Crystal record: Mo2NbN3 (P-6)

Mo2NbN3 was modelled from Ta2NbN3 (P-6; itself made from TaN by substitution) by replacing Ta by Mo.

How was it computed?
Structure relaxed by r2SCAN in the program VASP. Relaxed separately: PBEsol (VASP), the machine-learned potential SevenNet-0 and LAK (VASP).

Computing times, on virtual CPUs of a shared Intel Xeon server
Method | k-points | One run
r2SCAN (VASP) | 8×8×12 | not given
r2SCAN (GPAW) | 8×8×12 | 2.4 min on 8 CPUs
PBEsol (VASP) | 8×8×12 | not given
LAK (VASP) | 8×8×12 | not given
SevenNet-0 | n/a | under 1 s on 1 CPU
One run is the wall time to compute the 6-atom cell from scratch, at fixed geometry with those k-points, plus any analysis of its bands, orbitals and charges, which differs between methods.

The density of states is a broadened average over interpolated bands, and can be 20% or more from the value at the Fermi level itself.

Where are the atoms?
{"space_group": "P-6 (No. 174)", "abc_angstrom": [5.146, 5.146, 2.891], "angles": [90, 90, 120], "sites": [["N", "3j", 0.0516, 0.3351, 0], ["Nb", "1b", 0, 0, 0.5], ["Mo", "1e", 0.6667, 0.3333, 0], ["Mo", "1d", 0.3333, 0.6667, 0.5]]}

What does the calculation predict?
Method | Formation energy (eV/atom) | Volume per atom (Å³) | Density of states at E_F (states/eV per atom)
r2SCAN | −0.708 | 11.05 | 0.76
PBEsol | −0.751 | 10.82 | 0.78
SevenNet-0 | −0.412 | 11.21 | n/a
LAK | −0.627 | 11.37 | 0.78

It has no band gap in r2SCAN, and the states at the Fermi level are mainly Mo d.

What is known of its stability?
At 0 K, SevenNet-0 finds it unstable, with imaginary vibration at the zone centre (down to 85i cm⁻¹).